Relaxed structures: Sc2PAs

Films of Sc2PAs with (11-20) faces were cut to different thicknesses. Each has the bulk's composition, and bare surfaces. Indices refer to the conventional cell of the ordered crystal (R-3m). On the cubic axes of the simpler crystal in which P and As aren't told apart, (11-20) is of the type {110}. The in-plane lattice was held at the bulk's, and all atoms relaxed.

The (11-20) surface of Sc2PAs (R-3m), 3.8 Å film, relaxed in r2SCAN:
8
Lattice="6.6129 -0.0025 0 -2.1971 6.2295 0 0 0 14.8827" pbc="T T F"
As -1.099 3.115 6.296
P 3.306 -0.001 6.453
Sc 1.129 1.534 6.834
Sc 3.286 4.693 6.834
Sc 4.385 1.578 8.049
Sc 0.031 4.649 8.049
P 2.208 3.114 8.43
As 0 0 8.587

The (11-20) surface of Sc2PAs (R-3m), 3.8 Å film, relaxed in PBEsol:
8
Lattice="6.5358 0 0 -2.1692 6.1505 0 0 0 14.8827" pbc="T T F"
As -1.085 3.075 6.295
P 3.268 0 6.462
Sc 1.117 1.51 6.818
Sc 3.25 4.64 6.818
Sc 4.335 1.565 8.064
Sc 0.032 4.586 8.064
P 2.183 3.075 8.421
As 0 0 8.587

The (11-20) surface of Sc2PAs (R-3m), 5.6 Å film, relaxed in r2SCAN:
12
Lattice="6.6129 -0.0025 0 -2.1971 6.2295 0 0 0 16.7653" pbc="T T F"
As -1.099 3.115 6.306
P 3.306 -0.001 6.428
Sc 1.168 1.556 6.627
Sc 3.248 4.671 6.627
As 0 0 8.383
Sc 4.378 1.548 8.383
P 2.208 3.114 8.383
Sc 0.038 4.679 8.383
Sc 1.168 1.556 10.138
Sc 3.248 4.671 10.138
P 3.306 -0.001 10.337
As -1.099 3.115 10.459

The (11-20) surface of Sc2PAs (R-3m), 5.6 Å film, relaxed in PBEsol:
12
Lattice="6.5358 0 0 -2.1692 6.1505 0 0 0 16.7653" pbc="T T F"
As -1.085 3.075 6.316
P 3.268 0 6.442
Sc 1.157 1.54 6.636
Sc 3.209 4.611 6.636
As 0 0 8.383
Sc 4.325 1.53 8.383
P 2.183 3.075 8.383
Sc 0.042 4.62 8.383
Sc 1.157 1.54 10.129
Sc 3.209 4.611 10.129
P 3.268 0 10.323
As -1.085 3.075 10.45

The (11-20) surface of Sc2PAs (R-3m), 7.5 Å film, relaxed in r2SCAN:
16
Lattice="6.6129 -0.0025 0 -2.1971 6.2295 0 0 0 18.648" pbc="T T F"
As -1.099 3.115 6.308
P 3.306 -0.001 6.426
Sc 1.152 1.557 6.697
Sc 3.263 4.67 6.697
Sc 4.375 1.549 8.209
Sc 0.041 4.678 8.209
As 0 0 8.408
P 2.208 3.114 8.393
As -1.099 3.115 10.24
P 3.306 -0.001 10.255
Sc 1.139 1.563 10.439
Sc 3.277 4.664 10.439
Sc 4.362 1.555 11.951
Sc 0.054 4.672 11.951
P 2.208 3.114 12.222
As 0 0 12.34

The (11-20) surface of Sc2PAs (R-3m), 7.5 Å film, relaxed in PBEsol:
16
Lattice="6.5358 0 0 -2.1692 6.1505 0 0 0 18.648" pbc="T T F"
As -1.085 3.075 6.334
P 3.268 0 6.45
Sc 1.144 1.539 6.718
Sc 3.223 4.611 6.718
Sc 4.32 1.528 8.243
Sc 0.046 4.622 8.243
As 0 0 8.43
P 2.183 3.075 8.421
P 3.268 0 10.227
As -1.085 3.075 10.218
Sc 1.131 1.547 10.405
Sc 3.236 4.604 10.405
Sc 4.307 1.536 11.93
Sc 0.059 4.615 11.93
P 2.183 3.075 12.198
As 0 0 12.314

The (11-20) surface of Sc2PAs (R-3m), 9.4 Å film, relaxed in r2SCAN:
20
Lattice="6.6129 -0.0025 0 -2.1971 6.2295 0 0 0 20.5307" pbc="T T F"
As -1.099 3.115 6.269
P 3.306 -0.001 6.393
Sc 1.159 1.551 6.639
Sc 3.257 4.676 6.639
Sc 4.374 1.544 8.291
Sc 0.042 4.683 8.291
As 0 0 8.371
P 2.208 3.114 8.358
P 3.306 -0.001 10.265
Sc 1.156 1.576 10.265
As -1.099 3.115 10.265
Sc 3.26 4.651 10.265
As 0 0 12.16
Sc 4.374 1.544 12.24
P 2.208 3.114 12.172
Sc 0.042 4.683 12.24
Sc 1.159 1.551 13.892
Sc 3.257 4.676 13.892
P 3.306 -0.001 14.138
As -1.099 3.115 14.261

The (11-20) surface of Sc2PAs (R-3m), 9.4 Å film, relaxed in PBEsol:
20
Lattice="6.5358 0 0 -2.1692 6.1505 0 0 0 20.5307" pbc="T T F"
As -1.085 3.075 6.289
P 3.268 0 6.414
Sc 1.15 1.534 6.675
Sc 3.217 4.617 6.675
Sc 4.318 1.525 8.336
Sc 0.049 4.626 8.336
As 0 0 8.402
P 2.183 3.075 8.388
P 3.268 0 10.265
Sc 1.147 1.561 10.265
As -1.085 3.075 10.265
Sc 3.219 4.589 10.265
As 0 0 12.129
P 2.183 3.075 12.143
Sc 4.318 1.525 12.195
Sc 0.049 4.626 12.195
Sc 1.15 1.534 13.856
Sc 3.217 4.617 13.856
P 3.268 0 14.117
As -1.085 3.075 14.242
